Trigonal Ni8GeSi7 from first principles

This crystal was modelled from Co8GeSi7 (R3; itself made from CoSi by substitution) by replacing Co by Ni.

Method
Structure relaxed by PBE in the program VASP. Relaxed separately: the machine-learned potential SevenNet-l3i5.

Computing times, on virtual CPUs of a shared server
Method | k-points | One run
PBE (VASP) | 6×6×6 | 3.6 min on 4 CPUs
SevenNet-l3i5 | n/a | 1.1 s on 1 CPU
One run is the wall time to compute the 16-atom cell from scratch, at fixed geometry with those k-points, plus any analysis of its bands, orbitals and charges, which differs between methods.

The density of states is a broadened average over interpolated bands, and can be 20% or more from the value at the Fermi level itself. The properties listed below are for a state with no moment on Ni.

Structure
data_Ni8GeSi7
_symmetry_space_group_name_H-M 'R3'
_symmetry_Int_Tables_number 146
_cell_length_a 6.417
_cell_length_b 6.417
_cell_length_c 15.826
_cell_angle_alpha 90
_cell_angle_beta 90
_cell_angle_gamma 120
loop_
_atom_site_label
_atom_site_fract_x
_atom_site_fract_y
_atom_site_fract_z
Si1 0.6275 0.0662 0.1401
Si2 0.2696 0.2305 0.308
Si3 0 0 0.0761
Ni1 0.3947 0.0917 0.0272
Ni2 0.0245 0.2558 0.1906
Ni3 0 0 0.9255
Ni4 0 0 0.4234
Ge1 0 0 0.5773

Properties
Method | Formation energy (eV/atom) | Volume per atom (Å³) | Bulk modulus (GPa) | Density of states within 0.4 eV of E_F (states/eV per atom)
PBE | −0.368 | 11.76 | n/a | 0.40
SevenNet-l3i5 | −0.404 | 11.70 | 173 | n/a

It has no band gap in PBE. The tight-binding model GFN1-xTB has no result, as it relaxes the crystal to another structure.

Stability
At 0 K, SevenNet-l3i5 finds no imaginary vibration at the zone centre.